Relaxed structures: Sc2Ni2Sn

In Sc2Ni2Sn, every Ni atom was replaced by Li, Al, Ag or Au. Each began in the structure of Sc2Ni2Sn, and the atoms and the lattice relaxed within its symmetry.

Sc2Ni2Sn (P4/mbm), relaxed in r2SCAN (VASP):
{"group": "P4/mbm", "cell": {"a": 7.063, "c": 3.39}, "sites": [["Ni", "4g", 0.1232, 0.3768, 0], ["Sc", "4h", 0.1702, 0.6702, 0.5], ["Sn", "2a", 0, 0, 0]]}

Sc2Li2Sn (P4/mbm), relaxed in r2SCAN (VASP):
{"group": "P4/mbm", "cell": {"a": 6.723, "c": 4.475}, "sites": [["Li", "4g", 0.1265, 0.3735, 0], ["Sc", "4h", 0.1844, 0.6844, 0.5], ["Sn", "2a", 0, 0, 0]]}

Sc2Al2Sn (P4/mbm), relaxed in r2SCAN (VASP):
{"group": "P4/mbm", "cell": {"a": 7.021, "c": 4.194}, "sites": [["Al", "4g", 0.126, 0.374, 0], ["Sc", "4h", 0.1696, 0.6696, 0.5], ["Sn", "2a", 0, 0, 0]]}

Sc2Ag2Sn (P4/mbm), unstable to distortion according to a learned potential, relaxed in r2SCAN (VASP):
{"group": "P4/mbm", "cell": {"a": 7.556, "c": 3.614}, "sites": [["Ag", "4g", 0.1285, 0.3715, 0], ["Sc", "4h", 0.1673, 0.6673, 0.5], ["Sn", "2a", 0, 0, 0]]}

Sc2Au2Sn (P4/mbm), unstable to distortion according to a learned potential, relaxed in PBE (VASP):
{"group": "P4/mbm", "cell": {"a": 7.656, "c": 3.549}, "sites": [["Au", "4g", 0.1298, 0.3702, 0], ["Sc", "4h", 0.1671, 0.6671, 0.5], ["Sn", "2a", 0, 0, 0]]}

Sc2Au2Sn (P4/mbm), unstable to distortion according to a learned potential, relaxed in r2SCAN (VASP):
{"group": "P4/mbm", "cell": {"a": 7.583, "c": 3.549}, "sites": [["Au", "4g", 0.1301, 0.3699, 0], ["Sc", "4h", 0.167, 0.667, 0.5], ["Sn", "2a", 0, 0, 0]]}

Sc2Au2Sn (P4/mbm), held on the lattice of Sc2Ni2Sn, relaxed in PBE (VASP):
{"group": "P4/mbm", "cell": {"a": 7.115, "c": 3.404}, "sites": [["Au", "4g", 0.1318, 0.3682, 0], ["Sc", "4h", 0.1682, 0.6682, 0.5], ["Sn", "2a", 0, 0, 0]]}

Sc2Au2Sn (P4/mbm), held on the lattice of Sc2Ni2Sn, relaxed in r2SCAN (VASP):
{"group": "P4/mbm", "cell": {"a": 7.063, "c": 3.39}, "sites": [["Au", "4g", 0.1321, 0.3679, 0], ["Sc", "4h", 0.1681, 0.6681, 0.5], ["Sn", "2a", 0, 0, 0]]}
